Ta3Pd2 (I4/mmm)

Ta3Pd2 was modelled from V3Pd2 (I4/mmm) by replacing V by Ta.

Method
r2SCAN: meta-GGA DFT (our DFT code), gave the structure
PBEsol: plane-wave DFT (our DFT code), relaxed for itself

Computing times, on virtual CPUs of a shared AMD EPYC server
Method | k-points | One run
r2SCAN (our DFT code) | 12×12×12 | 54 s on 1 CPU
PBEsol (our DFT code) | 12×12×12 | 38 s on 1 CPU
revTPSS (VASP) | 12×12×12 | not given
HSE06 (our DFT code) | 10×10×10 | 43 s on 8 CPUs
HSE12s (our DFT code) | 10×10×10 | 43 s on 8 CPUs
One run is the wall time to compute the 5-atom cell from scratch, at fixed geometry with those k-points, plus any analysis of its bands, orbitals and charges, which differs between methods.

The plasma energy is the unscreened one, from the bands' slopes on the Fermi surface, which was sampled on a fine grid of its own, and not on the k-mesh. It is not the plasmon's energy, which is shifted by transitions between bands. Among metals that have been measured, Drude fits to optical data mostly come within 10% of such values for simple and noble metals. They are up to about 40% lower for transition metals and their compounds, and lower still for strongly correlated ones. The mean over directions is a root mean square, and can be far from the value in any one direction: here the values in the basal plane and along c differ by a factor of up to 1.6. Spin-orbit coupling can matter with Ta: in tests on metals with 5d elements, it lowered the plasma energy by 5% typically and 17% at most. The resistivity is only the part that phonons cause in a perfect, ordered crystal, by the Boltzmann equation with harmonic phonons and no thermal expansion. In tests, half of 74 compounds measured 1.1 to 2 times r2SCAN's value, or 1.2 to 2.1 times PBEsol's, in part from their defects. A quarter measured more, carbides often several times as much, and a few about a third less than was computed. Spin-orbit coupling is left out, and can matter with Ta: in tests with Ta, W, Re, Ir and Pt, leaving it out put the resistivity 4 to 36% low. The mean over directions is the inverse of the mean conductivity, and is near a polycrystal's value.

Properties
Property | r2SCAN | PBEsol
Formation energy (eV/atom) | −0.307 | −0.307
Volume per atom (Å³) | 16.69 | 16.39
Resistivity from phonons at 300 K (mean over directions), in μΩ cm | 19.9 | 19.5
Drude plasma energy (mean over directions), in eV | 5.09 | 5.12

It has no band gap in r2SCAN. It has none in HSE06 or HSE12s either.

Stability
At 0 K, r2SCAN finds no imaginary vibration in a supercell of 320 atoms.

Structure
The crystal is tetragonal (I4/mmm). Its primitive cell in extended XYZ format, in Å:
5
Lattice="0 -3.2775 0 -3.2775 0 0 1.6387 -1.6387 -7.7699" pbc="T T T"
Ta 0 0 0
Ta -1.639 -1.639 -1.666
Ta 0 -3.277 -6.104
Pd -1.639 -1.639 -4.689
Pd 0 -3.277 -3.081